Relaxed structures: NaNpCO5

One point defect at a time was put into NaNpCO5: C vacancy; O vacancy (site 1 of 4). The perfect cell has 32 atoms. In each cell the atoms and the lattice relaxed.

NaNpCO5 (Pmn21), spin-polarized, relaxed in PBEsol:
{"group": "Pmn2_1", "cell": {"a": 4.865, "b": 4.333, "c": 10.905}, "sites": [["C", "2a", 0, 0.8546, 0.7519], ["Na", "2a", 0, 0.2761, 0.9969], ["Np", "2a", 0, 0.7635, 0.2537], ["O", "2a", 0, 0.1481, 0.7781], ["O", "2a", 0, 0.7415, 0.4209], ["O", "2a", 0, 0.7772, 0.085], ["O", "4b", 0.2344, 0.7262, 0.7394]]}

A neutral O vacancy (site 1 of 4) in NaNpCO5 (Pmn21), 32-atom cell, spin-polarized, relaxed in PBEsol:
31
Lattice="-4.8209 4.293 -0.0113 4.8209 4.293 -0.0113 0 -4.2651 -11.0775" pbc="T T T"
O -0.029 -3.298 -10.123
O 0.029 0.995 -10.135
O 1.281 -1.172 -8.484
O -1.281 3.121 -8.495
O -1.297 -1.036 -8.301
C 2.41 -0.602 -8.324
C -2.41 -0.4 -8.256
Np -0.067 1.037 -8.297
O 1.297 3.257 -8.313
Np 0.067 5.33 -8.308
O 2.41 0.657 -8.004
O -0.146 1.106 -6.474
O 0.146 5.399 -6.486
Na 2.41 1.191 -5.623
Na -2.41 1.139 -5.542
O -2.41 3.343 -4.594
O 2.41 3.295 -4.578
O -1.139 1.159 -2.917
O 1.135 1.163 -2.887
O -1.135 5.456 -2.899
O 1.139 5.452 -2.929
C -0.003 0.608 -2.752
Np -2.41 3.266 -2.751
C 0.003 4.901 -2.764
Np 2.41 3.255 -2.736
O 0.002 3.635 -2.455
O -0.002 -0.658 -2.444
O -2.41 3.159 -0.926
O 2.41 3.172 -0.909
Na 0.002 3.114 -0.056
Na -0.002 7.407 -0.067
